Ti6IrBi (Pm-3)

The starting structure is a calculated one from the Open Quantum Materials Database.

Method
r2SCAN: meta-GGA DFT (our DFT code), gave the structure
HSE06: hybrid DFT (our DFT code), relaxed for itself
PBEsol: plane-wave DFT (our DFT code), relaxed for itself
PET-OMat-S: machine-learned potential, relaxed for itself

Computing times, on virtual CPUs of a shared AMD EPYC server
Method | k-points | One run
r2SCAN (our DFT code) | 8×8×8 | 43 s on 1 CPU
PBEsol (our DFT code) | 8×8×8 | 28 s on 1 CPU
r2SCAN-L (VASP) | 8×8×8 | not given
r2SCAN+SOC (our DFT code) | 8×8×8 | 2.4 min on 2 CPUs
HISS (our DFT code) | 7×7×7 | 27 s on 8 CPUs
HSE06 (our DFT code) | 7×7×7 | 26 s on 8 CPUs
PET-OMat-S | n/a | under 1 s on 1 CPU
One run is the wall time to compute the 8-atom cell from scratch, at fixed geometry with those k-points, plus any analysis of its bands, orbitals and charges, which differs between methods.

HSE06 tends to make a metal's bands too wide and its moments too large, so a GGA is often nearer to measurement. The density of states is a broadened average over interpolated bands, and can be 20% or more from the value at the Fermi level itself. The k-mesh alone can make changes of about 3% in the density of states, so its trend here is hardly resolved.

Properties
Property | r2SCAN | HSE06 | PBEsol | PET-OMat-S
Formation energy (eV/atom) | −0.384 | −0.397 | −0.375 | −0.332
Volume per atom (Å³) | 16.91 | 16.81 | 16.46 | 17.09
Bulk modulus (GPa) | n/a | n/a | 146 | 134
Density of states at E_F (states/eV per atom) | 0.98 | 0.44 | 1.09 | n/a
Shear modulus (GPa) | n/a | n/a | 52 | 47
Debye temperature from elasticity (K) | n/a | n/a | 321 | 307
Highest phonon at Γ (cm⁻¹) | 319 | 348 | 309 | 317

It has no band gap in r2SCAN, and the states at the Fermi level are mainly Ti d. It has none in HSE06 either.

Stability
At 0 K, r2SCAN finds no imaginary vibration at the zone centre.

Structure
data_Ti6IrBi
_symmetry_space_group_name_H-M 'Pm-3'
_symmetry_Int_Tables_number 200
_cell_length_a 5.134
_cell_length_b 5.134
_cell_length_c 5.134
_cell_angle_alpha 90
_cell_angle_beta 90
_cell_angle_gamma 90
loop_
_atom_site_label
_atom_site_fract_x
_atom_site_fract_y
_atom_site_fract_z
Ti1 0 0.5 0.2341
Ir1 0 0 0
Bi1 0.5 0.5 0.5